Relaxed structures: W2CoNi

Films of W2CoNi with (010) faces were cut to different thicknesses. Each has the bulk's composition, and bare surfaces. Indices refer to the conventional cell of the ordered crystal (C2/m). On the hexagonal axes of the simpler crystal in which Co and Ni aren't told apart, (010) is of the type {11-20}. The in-plane lattice was held at the bulk's, and all atoms relaxed.

The (010) surface of W2CoNi (C2/m), 4.2 Å film, spin-polarized, relaxed in PBEsol:
12
Lattice="4.493 -0.0003 0 -1.812 8.4995 0 0 0 15.7689" pbc="T T F"
Ni 0 0 6.693
W 2.871 2.108 6.653
W -0.19 6.391 6.653
Co 1.341 4.25 6.751
Co 2.246 0 7.884
W 0.629 2.122 7.884
Ni -0.906 4.25 7.884
W 2.052 6.377 7.884
Co 1.341 4.25 9.018
Ni 0 0 9.076
W 2.871 2.108 9.115
W -0.19 6.391 9.115

The (010) surface of W2CoNi (C2/m), 5.5 Å film, spin-polarized, relaxed in PBEsol:
16
Lattice="4.493 -0.0003 0 -1.812 8.4995 0 0 0 17.1533" pbc="T T F"
W 2.825 2.098 6.63
W -0.144 6.401 6.63
Ni 0 0 6.688
Co 1.341 4.25 6.986
Co 2.246 0 7.656
Ni -0.906 4.25 7.732
W 0.628 2.072 7.844
W 2.053 6.427 7.844
W 2.959 2.177 9.309
W -0.278 6.322 9.309
Ni 0 0 9.422
Co 1.341 4.25 9.498
Co 2.246 0 10.167
W 0.762 2.151 10.523
Ni -0.906 4.25 10.465
W 1.919 6.348 10.523

The (010) surface of W2CoNi (C2/m), 6.9 Å film, spin-polarized, relaxed in PBEsol (doubtful):
20
Lattice="4.493 -0.0003 0 -1.812 8.4995 0 0 0 18.5377" pbc="T T F"
W 2.82 2.04 6.597
W -0.139 6.459 6.597
Ni 0 0 6.724
Co 1.341 4.25 6.851
Ni -0.906 4.25 7.659
W 0.59 2.122 7.83
W 2.091 6.377 7.83
Co 2.246 0 7.854
Ni 0 0 9.269
W 2.859 2.219 9.269
Co 1.341 4.25 9.269
W -0.178 6.281 9.269
Co 2.246 0 10.684
W 0.59 2.122 10.708
W 2.091 6.377 10.708
Ni -0.906 4.25 10.879
Co 1.341 4.25 11.686
Ni 0 0 11.814
W 2.82 2.04 11.94
W -0.139 6.459 11.94

The (010) surface of W2CoNi (C2/m), 8.3 Å film, relaxed in PBEsol:
24
Lattice="4.493 -0.0003 0 -1.812 8.4995 0 0 0 19.9221" pbc="T T F"
W 2.834 2.091 6.617
W -0.153 6.408 6.617
Ni 0 0 6.755
Co 1.341 4.25 6.904
Co 2.246 0 7.808
W 0.622 2.129 7.843
Ni -0.906 4.25 7.84
W 2.059 6.37 7.843
W 2.894 2.122 9.237
W -0.213 6.377 9.237
Ni 0 0 9.324
Co 1.341 4.25 9.375
Co 2.246 0 10.547
Ni -0.906 4.25 10.598
W 0.693 2.128 10.685
W 1.988 6.371 10.685
Ni 0 0 12.082
W 2.965 2.121 12.079
Co 1.341 4.25 12.114
W -0.284 6.379 12.079
Co 2.246 0 13.018
Ni -0.906 4.25 13.167
W 0.753 2.159 13.305
W 1.928 6.341 13.305
